SnZnSe2 (P4/mmm)

SnZnSe2 was modelled from SnZnTe2 (P4/mmm; itself made from InTe by substitution) by replacing Te by Se.

Method
The geometry is from PBE (VASP, 450 eV cutoff) under symmetry constraints. Single-point runs followed with rSCAN (VASP).

Computing times, on virtual CPUs of a shared server
Method | k-points | One run
PBE (VASP) | 10×10×6 | 61 s on 1 CPU
rSCAN (VASP) | 10×10×6 | 11 min on 1 CPU
One run is the wall time to compute the 4-atom cell from scratch, at fixed geometry with those k-points, plus any analysis of its bands, orbitals and charges, which differs between methods.

A machine-learned potential finds that this structure, once disturbed, distorts and gains at least 384 meV per atom. The density of states is a broadened average over interpolated bands, and can be 20% or more from the value at the Fermi level itself. The Fermi velocity is from interpolated bands, which at times puts it 10 to 20% too low.

Structure
The crystal is tetragonal (P4/mmm). Its primitive cell in extended XYZ format, in Å:
4
Lattice="3.5317 0 0 0 3.5317 0 0 0 6.9941" pbc="T T T"
Zn 0 0 3.497
Sn 0 0 0
Se 1.766 1.766 1.889
Se 1.766 1.766 5.105

Properties
Formation energy (eV/atom): PBE gives −0.026
Volume per atom (Å³): PBE gives 21.81
Density of states at E_F (states/eV per atom): PBE gives 0.48, rSCAN gives 0.38
Highest phonon at Γ (cm⁻¹): PBE gives 126
Mean Fermi velocity (10⁵ m/s): PBE gives 5.6, rSCAN gives 6.0

It has no band gap in PBE, and the states at the Fermi level are mainly Se p. Local-orbital LDA in the program CP2K disagrees on the volume per atom, giving 20.17 Å³. The machine-learned potential MACE-MPA-0 has no result, as it relaxes the parent to another structure.

Stability
At 0 K, PBE finds it unstable, with imaginary vibration at the zone centre (down to 123i cm⁻¹).